Relaxed structures: Y6SnP2S3

One point defect at a time was put into Y6SnP2S3: S-on-P antisite; H interstitial. The perfect cell has 36 atoms. Its lattice was held, and the atoms relaxed.

Y6SnP2S3 (P-1), relaxed in r2SCAN:
{"group": "P-1", "cell": {"a": 4.023, "b": 8.105, "c": 9.032, "alpha": 77.39, "beta": 77.13, "gamma": 90.0}, "sites": [["P", "2i", 0.3319, 0.6635, 0.3361], ["S", "1c", 0, 0.5, 0], ["S", "2i", 0.3332, 0.1683, 0.3335], ["Sn", "1a", 0, 0, 0], ["Y", "2i", 0.1703, 0.5785, 0.6595], ["Y", "2i", 0.1717, 0.0949, 0.6567], ["Y", "2i", 0.4971, 0.7346, 0.0052]]}

Y6SnP2S3 (P-1), relaxed in PBEsol:
{"group": "P-1", "cell": {"a": 3.952, "b": 8.021, "c": 8.902, "alpha": 77.47, "beta": 77.18, "gamma": 90.0}, "sites": [["P", "2i", 0.332, 0.6641, 0.3357], ["S", "1c", 0, 0.5, 0], ["S", "2i", 0.3342, 0.1678, 0.3315], ["Sn", "1a", 0, 0, 0], ["Y", "2i", 0.1696, 0.5796, 0.6609], ["Y", "2i", 0.1732, 0.0945, 0.6537], ["Y", "2i", 0.4974, 0.7307, 0.0047]]}

A neutral S-on-P antisite in Y6SnP2S3 (P-1), 36-atom cell, relaxed in r2SCAN:
36
Lattice="-1.8214 4.0231 7.8973 -8.8052 6.0347 -0.0069 -8.8052 -6.0347 -0.0069" pbc="T T T"
Y -14.761 0 0.742
Y -5.959 2.011 0.749
Y -5.957 -2.01 0.752
S -12.046 -0.004 1.333
S -3.239 2.014 1.314
S -12.046 4.024 1.317
Y -9.238 -4.022 2.092
Y -9.238 0.001 2.088
Y -9.24 4.02 2.091
P -6.458 -0.002 2.653
P -15.257 2.005 2.651
P -6.453 4.03 2.659
Y -12.569 -2.048 3.296
Y -3.763 0.001 3.331
Y -12.565 2.048 3.293
S -9.728 -2.006 3.941
S -9.729 2.005 3.942
S -9.711 6.035 3.941
Y -6.899 6.035 4.547
Y -6.865 2.013 4.562
Y -15.667 4.02 4.555
S -12.983 0.001 5.229
P -4.17 2.023 5.24
P -12.974 4.013 5.232
Y -10.143 0 5.807
Y -10.189 4.023 5.79
Y -10.193 8.047 5.79
S -7.39 0 6.562
S -16.18 2.001 6.552
S -7.376 4.033 6.559
Y -13.479 6.035 7.131
Y -13.476 2.052 7.169
Y -4.675 3.982 7.181
Sn -10.63 -2.008 7.884
Sn -10.629 2.007 7.884
Sn -10.628 6.036 7.888

A neutral S-on-P antisite in Y6SnP2S3 (P-1), 36-atom cell, relaxed in PBEsol:
36
Lattice="-1.7932 3.9517 7.8184 -8.68 5.9275 -0.0094 -8.68 -5.9275 -0.0094" pbc="T T T"
Y -5.844 -1.975 0.739
Y -14.523 -0.001 0.726
Y -5.846 1.976 0.737
S -11.855 -0.003 1.307
S -3.174 1.978 1.301
S -11.854 3.953 1.298
Y -9.117 -3.951 2.097
Y -9.117 0.001 2.094
Y -9.118 3.949 2.098
P -6.366 -0.002 2.621
P -15.041 1.969 2.616
P -6.363 3.957 2.626
Y -12.375 -2.001 3.256
Y -3.694 0.001 3.287
Y -12.371 2 3.254
S -9.585 -1.972 3.898
S -9.586 1.972 3.9
S -9.572 5.928 3.899
Y -6.78 1.978 4.525
Y -15.457 3.948 4.516
Y -6.802 5.928 4.515
S -12.794 0.001 5.178
P -4.108 1.987 5.19
P -12.786 3.943 5.18
Y -10.004 0 5.711
Y -10.031 3.951 5.7
Y -10.035 7.905 5.699
S -7.303 0 6.497
S -15.971 1.968 6.488
S -7.292 3.959 6.498
Y -13.31 2.005 7.09
Y -4.633 3.923 7.103
Y -13.314 5.927 7.061
Sn -10.476 -1.974 7.804
Sn -10.474 1.972 7.804
Sn -10.474 5.929 7.806

A neutral H interstitial in Y6SnP2S3 (P-1), 36-atom cell, relaxed in r2SCAN:
37
Lattice="-1.8214 4.0231 7.8973 -8.8052 6.0347 -0.0069 -8.8052 -6.0347 -0.0069" pbc="T T T"
Y -5.965 -1.998 0.749
Y -14.769 -0.016 0.746
Y -5.99 2.014 0.737
S -12.072 0 1.315
S -3.262 2.013 1.297
S -12.072 4.022 1.312
Y -9.267 -4.022 2.084
Y -9.281 0.008 2.105
Y -9.281 4.013 2.107
P -6.497 0.001 2.644
P -15.304 2.011 2.621
P -6.496 4.02 2.647
Y -12.609 -2.011 3.31
Y -3.803 0.002 3.313
Y -12.611 2.011 3.308
S -9.753 -2.011 3.932
S -9.755 2.007 3.939
S -9.752 6.04 3.925
Y -15.704 4.023 4.547
Y -6.899 2.01 4.557
Y -6.897 6.036 4.556
P -13.008 0 5.236
P -4.206 2.011 5.226
P -13.011 4.027 5.216
Y -10.238 -0.001 5.781
Y -10.227 4.034 5.757
Y -10.228 8.039 5.758
S -16.241 2.012 6.542
S -7.439 -0.001 6.573
S -7.436 4.023 6.552
Y -13.543 2.029 7.112
Y -4.739 4.008 7.121
Y -13.518 6.033 7.126
H -10.697 -0.003 7.875
Sn -10.665 2.081 7.88
Sn -10.664 6.035 7.881
Sn -10.664 9.987 7.882

A neutral H interstitial in Y6SnP2S3 (P-1), 36-atom cell, relaxed in PBEsol:
37
Lattice="-1.7932 3.9517 7.8184 -8.68 5.9275 -0.0094 -8.68 -5.9275 -0.0094" pbc="T T T"
Y -5.851 -1.968 0.735
Y -14.531 -0.01 0.728
Y -5.874 1.977 0.726
S -11.876 0.002 1.297
S -3.193 1.979 1.279
S -11.877 3.948 1.294
Y -9.133 -3.948 2.068
Y -9.156 0.01 2.116
Y -9.158 3.934 2.116
P -6.401 0 2.612
P -15.078 1.975 2.591
P -6.401 3.949 2.615
Y -12.41 -1.975 3.265
Y -3.729 0.002 3.267
Y -12.411 1.975 3.265
S -9.607 -1.975 3.892
S -9.613 1.966 3.91
S -9.604 5.937 3.874
Y -6.809 1.974 4.52
Y -15.488 3.953 4.507
Y -6.809 5.928 4.516
P -12.817 0 5.186
P -4.138 1.974 5.175
P -12.818 3.958 5.164
Y -10.075 -0.005 5.719
Y -10.065 3.969 5.666
Y -10.067 7.894 5.665
S -7.342 -0.002 6.509
S -16.021 1.976 6.476
S -7.341 3.952 6.489
Y -13.366 1.994 7.044
Y -4.686 3.935 7.056
Y -13.346 5.927 7.055
H -10.73 -0.001 7.757
Sn -10.502 2.07 7.799
Sn -10.505 5.928 7.8
Sn -10.502 9.784 7.805
